Crystal record: LaPdGaZn (R3m)

LaPdGaZn was modelled from LaPdGaAl (R3m) by replacing Al by Zn.

How was it computed?
We optimised the atoms and lattice with plane-wave r2SCAN in our DFT code, keeping the symmetry. For comparison we relaxed it with PBEsol (our DFT code).

Computing times, on virtual CPUs of a shared AMD EPYC server
Method | k-points | One run
r2SCAN (our DFT code) | 10×10×10 | 56 s on 1 CPU
PBEsol (our DFT code) | 10×10×10 | 35 s on 1 CPU
TASK (VASP) | 10×10×10 | not given
MS2 (GPAW) | 10×10×10 | not given
HISS (our DFT code) | 8×8×8 | 67 s on 4 CPUs
HSE06 (our DFT code) | 8×8×8 | 65 s on 4 CPUs
One run is the wall time to compute the 4-atom cell from scratch, at fixed geometry with those k-points, plus any analysis of its bands, orbitals and charges, which differs between methods.

The plasma energy is the unscreened one, from the bands' slopes on the Fermi surface, which was sampled on a fine grid of its own, and not on the k-mesh. It is not the plasmon's energy, which is shifted by transitions between bands. Among metals that have been measured, Drude fits to optical data mostly come within 10% of such values for simple and noble metals. They are up to about 40% lower for transition metals and their compounds, and lower still for strongly correlated ones. The mean over directions is a root mean square, and can be far from the value in any one direction: here the values in the basal plane and along c differ by a factor of up to 1.6. The resistivity is only the part that phonons cause in a perfect, ordered crystal, by the Boltzmann equation with harmonic phonons and no thermal expansion. In tests, half of 74 compounds measured 1.1 to 2 times r2SCAN's value, or 1.2 to 2.1 times PBEsol's, in part from their defects. A quarter measured more, carbides often several times as much, and a few about a third less than was computed. With a mean free path under about 3 nm a real metal's resistivity begins to saturate. That is left out, and may be why PBEsol puts titanium's and vanadium's about 25% high. Vanadium's is 60% high in r2SCAN, which makes its coupling too strong. The mean over directions is the inverse of the mean conductivity, and is near a polycrystal's value.

Where are the atoms?
{"space_group": "R3m (No. 160, hexagonal axes)", "abc_angstrom": [4.316, 4.316, 15.77], "angles": [90, 90, 120], "sites": [["Zn", "3a", 0, 0, 0.797], ["Ga", "3a", 0, 0, 0.2097], ["Pd", "3a", 0, 0, 0.4966], ["La", "3a", 0, 0, 0.0008]]}

What does the calculation predict?
Property | r2SCAN | PBEsol
Formation energy (eV/atom) | −0.646 | −0.597
Volume per atom (Å³) | 21.20 | 20.48
Resistivity from phonons at 300 K (mean over directions), in μΩ cm | 64.8 | 57.0
Drude plasma energy (mean over directions), in eV | 4.68 | 4.67

It has no band gap in r2SCAN. It has none in HISS or HSE06 either.

What is known of its stability?
At 0 K, r2SCAN finds no imaginary vibration in a supercell of 256 atoms.